Relaxed structures: SrAg3Ga2

One point defect at a time was put into SrAg3Ga2: Sr vacancy; Sr interstitial. The perfect cell has 36 atoms. Its lattice was held, and the atoms relaxed.

SrAg3Ga2 (P6/mmm), relaxed in r2SCAN+D4:
{"group": "P6/mmm", "cell": {"a": 5.758, "c": 4.295}, "sites": [["Ag", "3g", 0, 0.5, 0.5], ["Ga", "2c", "1/3", "2/3", 0], ["Sr", "1a", 0, 0, 0]]}

A neutral Sr vacancy in SrAg3Ga2 (P6/mmm), 36-atom cell, relaxed in r2SCAN:
{"group": "R-3m", "cell": {"a": 10.027, "c": 25.863}, "sites": [["Ag", "18h", 0.0002, 0.5001, 0.9247], ["Ag", "18h", 0.0054, 0.5027, 0.2473], ["Ag", "18h", 0.0075, 0.5037, 0.4195], ["Ga", "18f", 0, 0.2941, 0], ["Ga", "18g", 0, 0.3292, 0.5], ["Sr", "3b", 0, 0, 0.5], ["Sr", "6c", 0, 0, 0.1623], ["Sr", "6c", 0, 0, 0.3321]]}

A neutral Sr vacancy in SrAg3Ga2 (P6/mmm), 36-atom cell, relaxed in PBEsol:
{"group": "R-3m", "cell": {"a": 9.938, "c": 25.553}, "sites": [["Ag", "18h", 0.0003, 0.5002, 0.9235], ["Ag", "18h", 0.0047, 0.5023, 0.2479], ["Ag", "18h", 0.0065, 0.5033, 0.4195], ["Ga", "18f", 0, 0.3001, 0], ["Ga", "18g", 0, 0.3283, 0.5], ["Sr", "3b", 0, 0, 0.5], ["Sr", "6c", 0, 0, 0.1624], ["Sr", "6c", 0, 0, 0.3321]]}

A neutral Sr vacancy in SrAg3Ga2 (P6/mmm), 36-atom cell, relaxed in r2SCAN+D4:
{"group": "R-3m", "cell": {"a": 9.973, "c": 25.773}, "sites": [["Ag", "18h", 0.0002, 0.5001, 0.9254], ["Ag", "18h", 0.0055, 0.5027, 0.2472], ["Ag", "18h", 0.0076, 0.5038, 0.4198], ["Ga", "18f", 0, 0.2917, 0], ["Ga", "18g", 0, 0.3287, 0.5], ["Sr", "3b", 0, 0, 0.5], ["Sr", "6c", 0, 0, 0.1625], ["Sr", "6c", 0, 0, 0.332]]}

A neutral Sr interstitial in SrAg3Ga2 (P6/mmm), 36-atom cell, relaxed in r2SCAN:
{"group": "C2", "cell": {"a": 17.367, "b": 10.027, "c": 10.384, "beta": 123.88}, "sites": [["Ag", "2a", 0, 0.9154, 0], ["Ag", "2b", 0, 0.4236, 0.5], ["Ag", "4c", 0.0843, 0.666, 0.4999], ["Ag", "4c", 0.0906, 0.1703, 0.0293], ["Ag", "4c", 0.0907, 0.6581, 0.0269], ["Ag", "4c", 0.0948, 0.2022, 0.4983], ["Ag", "4c", 0.1534, 0.4129, 0.9723], ["Ag", "4c", 0.1786, 0.9182, 0.5008], ["Ag", "4c", 0.246, 0.6658, 0.4968], ["Ag", "4c", 0.2493, 0.1607, 0.0028], ["Ga", "4c", 0.0708, 0.0755, 0.2509], ["Ga", "4c", 0.0741, 0.7582, 0.2508], ["Ga", "4c", 0.0808, 0.5991, 0.7483], ["Ga", "4c", 0.0821, 0.2271, 0.7492], ["Ga", "4c", 0.239, 0.0726, 0.7494], ["Ga", "4c", 0.2416, 0.7635, 0.7483], ["Sr", "2b", 0, 0.9523, 0.5], ["Sr", "4c", 0.0825, 0.4193, 0.2465], ["Sr", "4c", 0.1221, 0.9071, 0.8658], ["Sr", "4c", 0.2412, 0.424, 0.7219]]}

A neutral Sr interstitial in SrAg3Ga2 (P6/mmm), 36-atom cell, relaxed in PBEsol:
{"group": "C2", "cell": {"a": 17.212, "b": 9.938, "c": 10.27, "beta": 123.96}, "sites": [["Ag", "2a", 0, 0.9151, 0], ["Ag", "2b", 0, 0.4244, 0.5], ["Ag", "4c", 0.0834, 0.6695, 0.5009], ["Ag", "4c", 0.089, 0.1695, 0.0238], ["Ag", "4c", 0.0895, 0.6582, 0.0228], ["Ag", "4c", 0.0964, 0.2046, 0.4984], ["Ag", "4c", 0.1553, 0.4126, 0.9768], ["Ag", "4c", 0.1777, 0.917, 0.5002], ["Ag", "4c", 0.245, 0.6633, 0.497], ["Ag", "4c", 0.2488, 0.1601, 0.0016], ["Ga", "4c", 0.0731, 0.077, 0.2512], ["Ga", "4c", 0.0754, 0.7554, 0.2503], ["Ga", "4c", 0.0809, 0.5953, 0.749], ["Ga", "4c", 0.0818, 0.2314, 0.7478], ["Ga", "4c", 0.2407, 0.0737, 0.7488], ["Ga", "4c", 0.2438, 0.7609, 0.7491], ["Sr", "2b", 0, 0.9594, 0.5], ["Sr", "4c", 0.0824, 0.4191, 0.2458], ["Sr", "4c", 0.1209, 0.9054, 0.8619], ["Sr", "4c", 0.2422, 0.424, 0.7248]]}

A neutral Sr interstitial in SrAg3Ga2 (P6/mmm), 36-atom cell, relaxed in r2SCAN+D4:
{"group": "C2", "cell": {"a": 17.273, "b": 9.973, "c": 10.342, "beta": 123.83}, "sites": [["Ag", "2a", 0, 0.916, 0], ["Ag", "2b", 0, 0.4231, 0.5], ["Ag", "4c", 0.0852, 0.6637, 0.5004], ["Ag", "4c", 0.0906, 0.1713, 0.0291], ["Ag", "4c", 0.0908, 0.6588, 0.0275], ["Ag", "4c", 0.0941, 0.2, 0.499], ["Ag", "4c", 0.1532, 0.414, 0.9718], ["Ag", "4c", 0.1785, 0.9181, 0.5002], ["Ag", "4c", 0.2467, 0.6658, 0.4976], ["Ag", "4c", 0.2494, 0.1621, 0.0022], ["Ga", "4c", 0.0711, 0.076, 0.251], ["Ga", "4c", 0.0738, 0.7582, 0.2509], ["Ga", "4c", 0.0807, 0.6006, 0.7485], ["Ga", "4c", 0.0818, 0.2274, 0.749], ["Ga", "4c", 0.2391, 0.0721, 0.7492], ["Ga", "4c", 0.2414, 0.7641, 0.7486], ["Sr", "2b", 0, 0.9471, 0.5], ["Sr", "4c", 0.0826, 0.4192, 0.2473], ["Sr", "4c", 0.1221, 0.9091, 0.866], ["Sr", "4c", 0.2414, 0.423, 0.7231]]}
